Magnetic moments of CrNbO4 (I41md)

The starting structure is Materials Project mp-758053.

VASP relaxed the atoms and the lattice in PBE+U, with PBE PAW potentials (O, Cr_pv, Nb_pv), a 520 eV cutoff, Gaussian smearing of 0.05 eV, U = 3.7 eV on Cr d and 5×5×5 k-points along the computed cell's own vectors. r2SCAN was run once at that geometry, with no U, from the same starting spins. Its potential for Cr has the 3p shell in the core. The spins are collinear and spin–orbit coupling is left out, so no moment has an orbital part. An atom's moment is the part within a sphere round it, so the atoms' moments needn't add up to the cell's. In a test, such moments on V to Ni lay typically 0.2 to 0.4 μB from measured ordered moments. In a test, a search of spin orders like the one below ended with antiparallel spins for three in four known antiferromagnets, and with parallel ones for seven in eight ferromagnets.

Computing times, on virtual CPUs of a shared Intel Xeon server
Method | k-points | Work | Runs | Total CPU time
PBE+U (VASP) | 5×5×5 | 1 cell of 12 atoms, relaxed | 5 | 80 min
r2SCAN (VASP) | 5×5×5 | 1 cell of 12 atoms, fixed geometry | 1 | 11 min
A total includes any relaxation, mostly from another method's geometry, and further runs for band edges, spin states, other properties or references, whose cells and meshes can differ.

The PBE+U formation energy is against the pure elements, each relaxed by the same method but with no U on Cr. It includes the fitted corrections of Wang et al. (2021) that the Materials Project uses: −0.687 eV for each O and −1.999 eV for each Cr. In a test on known compounds, such values lay typically 0.05 eV per atom from measured enthalpies, and over 0.18 in one case of ten. It doesn't show whether the crystal is stable against other compounds.

Net spin moment of the 12-atom cell: PBE+U gives 6.00 μB, r2SCAN gives 6.00 μB
Formation energy: PBE+U gives −2.749 eV/atom
Volume: PBE+U gives 11.45 Å³ per atom

In PBE+U the state given has parallel spins, and a gap at the computed k-points. Its spins started with sizes of 4 μB on Cr and 0.6 μB on Nb. The crystal was first relaxed from a start with parallel spins, and two other patterns of signs were then tried at that geometry. The first state is the one given. The nearest other had antiparallel spins that cancel, and lay 1 meV per atom of Cr above it. So small a difference leaves the true order open. The relaxation kept the symmetry of the atoms and their starting spins. Any distortions of under 0.02 Å were then averaged out.

The crystal is tetragonal (I41md). Its 12-atom cell in extended XYZ format, in Å:
12
Lattice="-3.3506 3.3506 3.0611 3.3506 -3.3506 3.0611 3.3506 3.3506 -3.0611" pbc="T T T"
O 3.351 2.045 -1.528
O 3.351 2.022 1.57
O 4.656 0 0.003
O 1.329 3.351 0.039
O 2.045 0 0.003
O 2.022 0 3.1
O 0 1.329 4.631
O 0 1.306 1.533
Cr 3.351 0 1.52
Cr 0 0 3.051
Nb 0 3.351 1.456
Nb 0 0 6.048

Spin moments in μB, in the same order of atoms:
PBE+U: −0.01 −0.03 −0.01 −0.03 −0.01 −0.03 −0.03 −0.01 2.93 2.93 0.05 0.05
r2SCAN: 0.00 −0.02 0.00 −0.02 0.00 −0.02 −0.02 0.00 2.87 2.87 0.08 0.08